Computed properties of UAgSn (P63/mmc)

UAgSn was modelled from UCuGa (P63/mmc) by replacing Cu by Ag, then replacing Ga by Sn.

How was it computed?
PBEsol: plane-wave DFT (our DFT code), gave the structure
HSE06: hybrid DFT (our DFT code), at the PBEsol geometry

Computing times, on virtual CPUs of a shared AMD EPYC server
Method | k-points | One run
PBEsol (our DFT code) | 9×9×7 | 96 s on 1 CPU
r2SCAN (VASP) | 9×9×7 | not given
SCAN+rVV10 (VASP) | 9×9×7 | not given
HSE06 (our DFT code) | 7×7×6 | 1.8 min on 12 CPUs
One run is the wall time to compute the 6-atom cell from scratch, at fixed geometry with those k-points, plus any analysis of its bands, orbitals and charges, which differs between methods.

In compounds of U, Np and Pu the orbital moment opposes the spin and is usually the larger, so a spin moment doesn't compare with a measured moment. Several 5f metals to which DFT gives moments, such as δ-Pu and UAl2, really have no magnetic order. Spin-orbit coupling is strong in a 5f shell, and a method leaves it out unless its name or settings say otherwise. PBEsol: Without a Hubbard U, the 5f levels lie too near the Fermi level, and PBEsol's volumes for magnetic 5f compounds are typically 4 to 5% below the measured ones. HSE06: A partly filled 5f shell can settle in one of several states, which need not be the lowest, nor the same in every cell. HSE06 tends to make a metal's bands too wide and its moments too large, so a GGA is often nearer to measurement. Bulk UAgSn was computed with parallel spins. At its relaxed geometry under PBEsol, the lower of two antiparallel starts ends within 15 meV per magnetic atom, so the true order is left open.

Where are the atoms?
The crystal is hexagonal, P63/mmc (No. 194), with a = 5.029 Å, c = 5.782 Å. Its sites are Ag 2d (2/3, 1/3, 1/4); Sn 2c (1/3, 2/3, 1/4); U 2a (0, 0, 0).

What does the calculation predict?
Property | PBEsol | HSE06
Formation energy (eV/atom) | 0.014 | n/a
Spin moment per atom (μB) | 0.92 | 0.96
Volume per atom (Å³) | 21.10 | n/a
Bulk modulus (GPa) | 102 | n/a

It has no band gap in PBEsol, and the states at the Fermi level are mainly U f. It has none in HSE06 either. r2SCAN in the program VASP disagrees on the formation energy, giving −0.140 eV/atom. The machine-learned potential SevenNet-l3i5 disagrees on the bulk modulus, giving 70 GPa.

What is known of its stability?
At 0 K, PBEsol finds it unstable, with imaginary vibration at the zone centre (down to 37i cm⁻¹).